Relaxed structures: Ca2O2Cl3

In Ca2O2Cl3, a fraction x of the Cl atoms was replaced by Br. Every composition used one cell of 7 atoms with 3 of these sites, and the atoms and the lattice relaxed.

Ca2O2BrCl2 (C2/m), relaxed in PBEsol (our DFT code):
{"group": "C2/m", "cell": {"a": 12.77, "b": 4.276, "c": 5.361, "beta": 92.27}, "sites": [["Br", "2c", 0, 0, 0.5], ["Ca", "4i", 0.1365, 0.5, 0.2538], ["Cl", "4i", 0.2273, 0.5, 0.7523], ["O", "4g", 0, 0.3406, 0]]}

Ca2O2BrCl2 (C2/m), relaxed in vdW-DF3-opt2 (Quantum ESPRESSO):
{"group": "C2/m", "cell": {"a": 12.795, "b": 4.263, "c": 5.403, "beta": 92.29}, "sites": [["Br", "2c", 0, 0, 0.5], ["Ca", "4i", 0.1367, 0.5, 0.2538], ["Cl", "4i", 0.2259, 0.5, 0.7526], ["O", "4g", 0, 0.3364, 0]]}

Ca2O2BrCl2 (C2/m), relaxed in r2SCAN+rVV10 (our DFT code):
{"group": "C2/m", "cell": {"a": 12.763, "b": 4.257, "c": 5.427, "beta": 92.08}, "sites": [["Br", "2c", 0, 0, 0.5], ["Ca", "4i", 0.1362, 0.5, 0.2549], ["Cl", "4i", 0.2255, 0.5, 0.7526], ["O", "4g", 0, 0.3399, 0]]}

Ca2O2BrCl2 (C2/m), relaxed in OFR2 (VASP):
{"group": "C2/m", "cell": {"a": 12.718, "b": 4.233, "c": 5.387, "beta": 91.97}, "sites": [["Br", "2c", 0, 0, 0.5], ["Ca", "4i", 0.1363, 0.5, 0.2558], ["Cl", "4i", 0.2257, 0.5, 0.7526], ["O", "4g", 0, 0.3354, 0]]}

Ca2O2BrCl2 (C2/m), relaxed in HSE06 (our DFT code):
{"group": "C2/m", "cell": {"a": 12.938, "b": 4.349, "c": 5.479, "beta": 92.96}, "sites": [["Br", "2c", 0, 0, 0.5], ["Ca", "4i", 0.1356, 0.5, 0.2567], ["Cl", "4i", 0.2304, 0.5, 0.7514], ["O", "4g", 0, 0.3459, 0]]}

Ca2O2BrCl2 (C2/m), relaxed in LDA (CP2K):
{"group": "C2/m", "cell": {"a": 12.636, "b": 4.192, "c": 5.295, "beta": 91.86}, "sites": [["Br", "2c", 0, 0, 0.5], ["Ca", "4i", 0.1368, 0.5, 0.2526], ["Cl", "4i", 0.2242, 0.5, 0.7526], ["O", "4g", 0, 0.3373, 0]]}

Ca2O2Br2Cl (Cm), relaxed in PBEsol (our DFT code):
{"group": "Cm", "cell": {"a": 12.891, "b": 4.278, "c": 5.617, "beta": 93.97}, "sites": [["Br", "2a", 0.001, 0, 0.5053], ["Br", "2a", 0.2751, 0, 0.2379], ["Ca", "2a", 0.1273, 0.5, 0.2764], ["Ca", "2a", 0.3647, 0, 0.7441], ["Cl", "2a", 0.2303, 0.5, 0.7394], ["O", "4b", 0.0009, 0.3412, 0.9985]]}

Ca2O2Br2Cl (Cm), relaxed in r2SCAN+rVV10 (our DFT code):
{"group": "Cm", "cell": {"a": 12.893, "b": 4.264, "c": 5.66, "beta": 93.43}, "sites": [["Br", "2a", 0.0008, 0, 0.5055], ["Br", "2a", 0.2769, 0, 0.2388], ["Ca", "2a", 0.1275, 0.5, 0.274], ["Ca", "2a", 0.3649, 0, 0.7443], ["Cl", "2a", 0.2278, 0.5, 0.7413], ["O", "4b", 0.0011, 0.3406, 0.998]]}

Ca2O2Br2Cl (Cm), relaxed in LDA (CP2K):
{"group": "Cm", "cell": {"a": 12.79, "b": 4.2, "c": 5.483, "beta": 92.52}, "sites": [["Br", "2a", 0.0013, 0, 0.5045], ["Br", "2a", 0.2792, 0, 0.2434], ["Ca", "2a", 0.1293, 0.5, 0.2638], ["Ca", "2a", 0.364, 0, 0.7481], ["Cl", "2a", 0.225, 0.5, 0.7471], ["O", "4b", 0.0005, 0.3381, 0.9965]]}

Ca2O2Br3 (C2/m), relaxed in PBEsol (our DFT code):
{"group": "C2/m", "cell": {"a": 13.159, "b": 4.2, "c": 6.418, "beta": 103.39}, "sites": [["Br", "2c", 0, 0, 0.5], ["Br", "4i", 0.2458, 0.5, 0.7484], ["Ca", "4i", 0.1161, 0.5, 0.3096], ["O", "4g", 0, 0.3396, 0]]}

Ca2O2Br3 (C2/m), relaxed in HSE06 (our DFT code):
{"group": "C2/m", "cell": {"a": 13.635, "b": 4.204, "c": 6.749, "beta": 106.43}, "sites": [["Br", "2c", 0, 0, 0.5], ["Br", "4i", 0.2457, 0, 0.2587], ["Ca", "4i", 0.1118, 0.5, 0.3167], ["O", "4g", 0, 0.3425, 0]]}
